Relaxed structures: Zn2SiO4

In Zn2SiO4, one Zn atom in 12 was replaced by Mn, Fe or Se. All runs used one cell of 42 atoms, in which the atoms and the lattice relaxed.

Zn2SiO4 (I-42d), relaxed in HISS:
{"group": "I-42d", "cell": {"a": 6.98, "c": 6.449}, "sites": [["O", "16e", 0.016, 0.6921, 0.392], ["Si", "4a", 0, 0, 0], ["Zn", "8d", 0.1544, 0.25, 0.625]]}

Mn substituting for Zn in Zn2SiO4 (I-42d), 1 in 12, spin-polarized, relaxed in HSE06:
{"group": "C2", "cell": {"a": 20.643, "b": 7.042, "c": 7.059, "beta": 109.68}, "sites": [["Mn", "2b", 0, 0.0493, 0.5], ["O", "4c", 0.0053, 0.8969, 0.2597], ["O", "4c", 0.0054, 0.5141, 0.2392], ["O", "4c", 0.0786, 0.1937, 0.0205], ["O", "4c", 0.0797, 0.2291, 0.64], ["O", "4c", 0.0881, 0.6959, 0.6463], ["O", "4c", 0.0906, 0.7198, 0.032], ["O", "4c", 0.1604, 0.0166, 0.4259], ["O", "4c", 0.1609, 0.4005, 0.3957], ["O", "4c", 0.1728, 0.0171, 0.9074], ["O", "4c", 0.1743, 0.4008, 0.9421], ["O", "4c", 0.2442, 0.6928, 0.6849], ["O", "4c", 0.245, 0.7241, 0.304], ["Si", "4c", 0.042, 0.7058, 0.7956], ["Si", "4c", 0.1264, 0.2108, 0.8772], ["Si", "4c", 0.2078, 0.2084, 0.4582], ["Zn", "2a", 0, 0.3613, 0], ["Zn", "4c", 0.0833, 0.4613, 0.4888], ["Zn", "4c", 0.0842, 0.9565, 0.1735], ["Zn", "4c", 0.1669, 0.8652, 0.6675], ["Zn", "4c", 0.1681, 0.5513, 0.1694], ["Zn", "4c", 0.2495, 0.9589, 0.1568]]}

Mn substituting for Zn in Zn2SiO4 (I-42d), 1 in 12, spin-polarized, relaxed in PBEsol:
{"group": "C2", "cell": {"a": 20.506, "b": 7.031, "c": 7.044, "beta": 109.79}, "sites": [["Mn", "2b", 0, 0.0491, 0.5], ["O", "4c", 0.0053, 0.8998, 0.2614], ["O", "4c", 0.0056, 0.5124, 0.2394], ["O", "4c", 0.0784, 0.1936, 0.0229], ["O", "4c", 0.079, 0.2281, 0.6374], ["O", "4c", 0.0885, 0.6948, 0.6446], ["O", "4c", 0.0906, 0.7205, 0.0344], ["O", "4c", 0.1603, 0.0145, 0.4259], ["O", "4c", 0.1607, 0.4026, 0.3956], ["O", "4c", 0.1728, 0.0149, 0.9074], ["O", "4c", 0.1742, 0.403, 0.9418], ["O", "4c", 0.244, 0.693, 0.6871], ["O", "4c", 0.2448, 0.7242, 0.3015], ["Si", "4c", 0.0421, 0.706, 0.7953], ["Si", "4c", 0.1262, 0.2105, 0.8771], ["Si", "4c", 0.2079, 0.2085, 0.4582], ["Zn", "2a", 0, 0.3621, 0], ["Zn", "4c", 0.0831, 0.4605, 0.4892], ["Zn", "4c", 0.0841, 0.9568, 0.1739], ["Zn", "4c", 0.1667, 0.8657, 0.6672], ["Zn", "4c", 0.168, 0.5509, 0.1693], ["Zn", "4c", 0.2495, 0.959, 0.1574]]}

Mn substituting for Zn in Zn2SiO4 (I-42d), 1 in 12, spin-polarized, relaxed in r2SCAN:
{"group": "C2", "cell": {"a": 20.551, "b": 7.024, "c": 7.042, "beta": 109.7}, "sites": [["Mn", "2a", 0, 0.6328, 0], ["O", "4c", 0.0052, 0.4814, 0.7592], ["O", "4c", 0.0054, 0.0965, 0.7393], ["O", "4c", 0.0787, 0.7773, 0.5219], ["O", "4c", 0.0797, 0.8124, 0.1392], ["O", "4c", 0.0881, 0.2792, 0.1454], ["O", "4c", 0.0907, 0.3029, 0.5331], ["O", "4c", 0.1604, 0.5988, 0.9259], ["O", "4c", 0.1608, 0.9848, 0.8959], ["O", "4c", 0.1728, 0.5994, 0.4075], ["O", "4c", 0.1744, 0.9852, 0.442], ["O", "4c", 0.2442, 0.2763, 0.1859], ["O", "4c", 0.245, 0.3073, 0.803], ["Si", "4c", 0.0421, 0.2891, 0.2957], ["Si", "4c", 0.1264, 0.7942, 0.3773], ["Si", "4c", 0.2078, 0.7917, 0.9582], ["Zn", "2b", 0, 0.9445, 0.5], ["Zn", "4c", 0.0832, 0.0447, 0.9886], ["Zn", "4c", 0.0843, 0.5398, 0.6737], ["Zn", "4c", 0.1669, 0.4485, 0.1676], ["Zn", "4c", 0.1682, 0.1345, 0.6696], ["Zn", "4c", 0.2494, 0.5422, 0.6569]]}

Mn substituting for Zn in Zn2SiO4 (I-42d), 1 in 12, spin-polarized, relaxed in r2SCAN+rVV10:
{"group": "C2", "cell": {"a": 20.494, "b": 7.001, "c": 7.023, "beta": 109.69}, "sites": [["Mn", "2b", 0, 0.0485, 0.5], ["O", "4c", 0.005, 0.8992, 0.2576], ["O", "4c", 0.0053, 0.5123, 0.24], ["O", "4c", 0.0789, 0.1952, 0.0232], ["O", "4c", 0.0797, 0.2281, 0.6385], ["O", "4c", 0.0879, 0.697, 0.6442], ["O", "4c", 0.0906, 0.7185, 0.0339], ["O", "4c", 0.1605, 0.0145, 0.4251], ["O", "4c", 0.161, 0.4025, 0.3972], ["O", "4c", 0.1726, 0.0151, 0.9083], ["O", "4c", 0.1742, 0.4029, 0.9408], ["O", "4c", 0.2444, 0.694, 0.687], ["O", "4c", 0.2452, 0.7229, 0.3023], ["Si", "4c", 0.0421, 0.7059, 0.7959], ["Si", "4c", 0.1264, 0.2109, 0.8773], ["Si", "4c", 0.2078, 0.2083, 0.4582], ["Zn", "2a", 0, 0.3616, 0], ["Zn", "4c", 0.0831, 0.4614, 0.4891], ["Zn", "4c", 0.0844, 0.9565, 0.1731], ["Zn", "4c", 0.1669, 0.8656, 0.6676], ["Zn", "4c", 0.1682, 0.5504, 0.1696], ["Zn", "4c", 0.2494, 0.9588, 0.1575]]}

Mn substituting for Zn in Zn2SiO4 (I-42d), 1 in 12, spin-polarized, relaxed in HISS:
{"group": "C2", "cell": {"a": 20.558, "b": 6.995, "c": 7.014, "beta": 109.61}, "sites": [["Mn", "2a", 0, 0.6345, 0], ["O", "4c", 0.0053, 0.0971, 0.7381], ["O", "4c", 0.0054, 0.4797, 0.7595], ["O", "4c", 0.0787, 0.7761, 0.5206], ["O", "4c", 0.0801, 0.8142, 0.1405], ["O", "4c", 0.0881, 0.2786, 0.1463], ["O", "4c", 0.0908, 0.3037, 0.5321], ["O", "4c", 0.1603, 0.5999, 0.9269], ["O", "4c", 0.1609, 0.9839, 0.8947], ["O", "4c", 0.1728, 0.6004, 0.4065], ["O", "4c", 0.1745, 0.9841, 0.4436], ["O", "4c", 0.2442, 0.2751, 0.1848], ["O", "4c", 0.2451, 0.3085, 0.8041], ["Si", "4c", 0.0421, 0.2888, 0.2959], ["Si", "4c", 0.1265, 0.7944, 0.3774], ["Si", "4c", 0.2078, 0.7917, 0.9582], ["Zn", "2b", 0, 0.9425, 0.5], ["Zn", "4c", 0.0833, 0.0452, 0.9868], ["Zn", "4c", 0.0843, 0.5396, 0.6751], ["Zn", "4c", 0.167, 0.4468, 0.1677], ["Zn", "4c", 0.1682, 0.1364, 0.6696], ["Zn", "4c", 0.2495, 0.5422, 0.6551]]}

Fe substituting for Zn in Zn2SiO4 (I-42d), 1 in 12, spin-polarized, relaxed in HSE06:
{"group": "C2", "cell": {"a": 20.63, "b": 7.03, "c": 7.049, "beta": 109.63}, "sites": [["Fe", "2b", 0, 0.0482, 0.5], ["O", "4c", 0.0043, 0.8997, 0.2631], ["O", "4c", 0.0056, 0.516, 0.2394], ["O", "4c", 0.0777, 0.2269, 0.6414], ["O", "4c", 0.0785, 0.1939, 0.0234], ["O", "4c", 0.0888, 0.6942, 0.6469], ["O", "4c", 0.0901, 0.7214, 0.0326], ["O", "4c", 0.1605, 0.0164, 0.4269], ["O", "4c", 0.1607, 0.4005, 0.3971], ["O", "4c", 0.1725, 0.0169, 0.9078], ["O", "4c", 0.1734, 0.4009, 0.9407], ["O", "4c", 0.2445, 0.6932, 0.6859], ["O", "4c", 0.2447, 0.7237, 0.3035], ["Si", "4c", 0.0424, 0.7067, 0.7951], ["Si", "4c", 0.1257, 0.2099, 0.8779], ["Si", "4c", 0.2079, 0.2083, 0.4586], ["Zn", "2a", 0, 0.3629, 0], ["Zn", "4c", 0.0827, 0.4586, 0.4895], ["Zn", "4c", 0.0836, 0.9572, 0.1771], ["Zn", "4c", 0.167, 0.865, 0.6679], ["Zn", "4c", 0.1675, 0.5513, 0.1694], ["Zn", "4c", 0.2497, 0.9586, 0.1564]]}

Fe substituting for Zn in Zn2SiO4 (I-42d), 1 in 12, spin-polarized, relaxed in PBEsol:
{"group": "C2", "cell": {"a": 20.489, "b": 7.024, "c": 7.035, "beta": 109.77}, "sites": [["Fe", "2a", 0, 0.6306, 0], ["O", "4c", 0.0043, 0.4857, 0.7662], ["O", "4c", 0.0059, 0.0981, 0.7394], ["O", "4c", 0.0763, 0.8094, 0.1389], ["O", "4c", 0.0782, 0.7767, 0.5258], ["O", "4c", 0.0892, 0.2763, 0.1451], ["O", "4c", 0.09, 0.3061, 0.535], ["O", "4c", 0.1605, 0.5979, 0.9273], ["O", "4c", 0.1605, 0.9858, 0.8971], ["O", "4c", 0.1725, 0.5984, 0.4074], ["O", "4c", 0.173, 0.9864, 0.4397], ["O", "4c", 0.2443, 0.3074, 0.8008], ["O", "4c", 0.2445, 0.2767, 0.1884], ["Si", "4c", 0.0426, 0.2901, 0.2948], ["Si", "4c", 0.1253, 0.7928, 0.3779], ["Si", "4c", 0.2081, 0.7918, 0.9587], ["Zn", "2b", 0, 0.9472, 0.5], ["Zn", "4c", 0.0825, 0.0408, 0.9899], ["Zn", "4c", 0.0836, 0.5409, 0.6782], ["Zn", "4c", 0.1669, 0.4486, 0.1677], ["Zn", "4c", 0.1673, 0.1342, 0.6693], ["Zn", "4c", 0.2498, 0.542, 0.6567]]}

Fe substituting for Zn in Zn2SiO4 (I-42d), 1 in 12, spin-polarized, relaxed in r2SCAN:
{"group": "C2", "cell": {"a": 20.522, "b": 7.016, "c": 7.032, "beta": 109.64}, "sites": [["Fe", "2a", 0, 0.6296, 0], ["O", "4c", 0.0039, 0.4843, 0.7621], ["O", "4c", 0.0057, 0.0989, 0.739], ["O", "4c", 0.0771, 0.8107, 0.1412], ["O", "4c", 0.0787, 0.7775, 0.5255], ["O", "4c", 0.0888, 0.2773, 0.1457], ["O", "4c", 0.0903, 0.3048, 0.534], ["O", "4c", 0.1605, 0.5988, 0.9271], ["O", "4c", 0.1607, 0.9848, 0.8977], ["O", "4c", 0.1725, 0.5995, 0.4076], ["O", "4c", 0.1734, 0.9853, 0.4405], ["O", "4c", 0.2446, 0.3071, 0.8024], ["O", "4c", 0.2446, 0.2768, 0.1871], ["Si", "4c", 0.0426, 0.2899, 0.2956], ["Si", "4c", 0.1256, 0.7934, 0.3781], ["Si", "4c", 0.2079, 0.7918, 0.9588], ["Zn", "2b", 0, 0.9459, 0.5], ["Zn", "4c", 0.0824, 0.0412, 0.9893], ["Zn", "4c", 0.0837, 0.5405, 0.6777], ["Zn", "4c", 0.1669, 0.4482, 0.1679], ["Zn", "4c", 0.1676, 0.1342, 0.6698], ["Zn", "4c", 0.2496, 0.542, 0.6563]]}

Fe substituting for Zn in Zn2SiO4 (I-42d), 1 in 12, spin-polarized, relaxed in r2SCAN+rVV10:
{"group": "C2", "cell": {"a": 20.462, "b": 6.993, "c": 7.014, "beta": 109.64}, "sites": [["Fe", "2a", 0, 0.6272, 0], ["O", "4c", 0.0037, 0.4857, 0.7599], ["O", "4c", 0.0056, 0.0982, 0.7395], ["O", "4c", 0.0769, 0.8097, 0.1404], ["O", "4c", 0.079, 0.7788, 0.527], ["O", "4c", 0.0884, 0.2786, 0.1442], ["O", "4c", 0.0904, 0.3037, 0.5348], ["O", "4c", 0.1606, 0.5979, 0.9264], ["O", "4c", 0.1608, 0.9859, 0.8993], ["O", "4c", 0.1723, 0.5986, 0.4082], ["O", "4c", 0.1732, 0.9864, 0.4389], ["O", "4c", 0.2447, 0.3061, 0.8017], ["O", "4c", 0.2449, 0.278, 0.1883], ["Si", "4c", 0.0426, 0.29, 0.2959], ["Si", "4c", 0.1255, 0.7935, 0.3779], ["Si", "4c", 0.2079, 0.7919, 0.9589], ["Zn", "2b", 0, 0.9462, 0.5], ["Zn", "4c", 0.0822, 0.041, 0.9898], ["Zn", "4c", 0.0839, 0.5404, 0.677], ["Zn", "4c", 0.1669, 0.4486, 0.1679], ["Zn", "4c", 0.1676, 0.1331, 0.6699], ["Zn", "4c", 0.2495, 0.542, 0.6568]]}

Fe substituting for Zn in Zn2SiO4 (I-42d), 1 in 12, spin-polarized, relaxed in HISS:
{"group": "C2", "cell": {"a": 20.552, "b": 6.983, "c": 7.003, "beta": 109.56}, "sites": [["Fe", "2a", 0, 0.6345, 0], ["O", "4c", 0.0043, 0.4827, 0.7633], ["O", "4c", 0.0056, 0.099, 0.7385], ["O", "4c", 0.0783, 0.8119, 0.1417], ["O", "4c", 0.0786, 0.7763, 0.5231], ["O", "4c", 0.0888, 0.2768, 0.1471], ["O", "4c", 0.0901, 0.3053, 0.5326], ["O", "4c", 0.1605, 0.5996, 0.9278], ["O", "4c", 0.1608, 0.9838, 0.8959], ["O", "4c", 0.1726, 0.6001, 0.4069], ["O", "4c", 0.1737, 0.9841, 0.4423], ["O", "4c", 0.2445, 0.2754, 0.1858], ["O", "4c", 0.2448, 0.308, 0.8036], ["Si", "4c", 0.0424, 0.2899, 0.2952], ["Si", "4c", 0.1259, 0.7934, 0.3782], ["Si", "4c", 0.2079, 0.7916, 0.9585], ["Zn", "2b", 0, 0.9441, 0.5], ["Zn", "4c", 0.0828, 0.0425, 0.9875], ["Zn", "4c", 0.0837, 0.5404, 0.6786], ["Zn", "4c", 0.1671, 0.4464, 0.168], ["Zn", "4c", 0.1676, 0.1367, 0.6696], ["Zn", "4c", 0.2497, 0.5419, 0.6546]]}
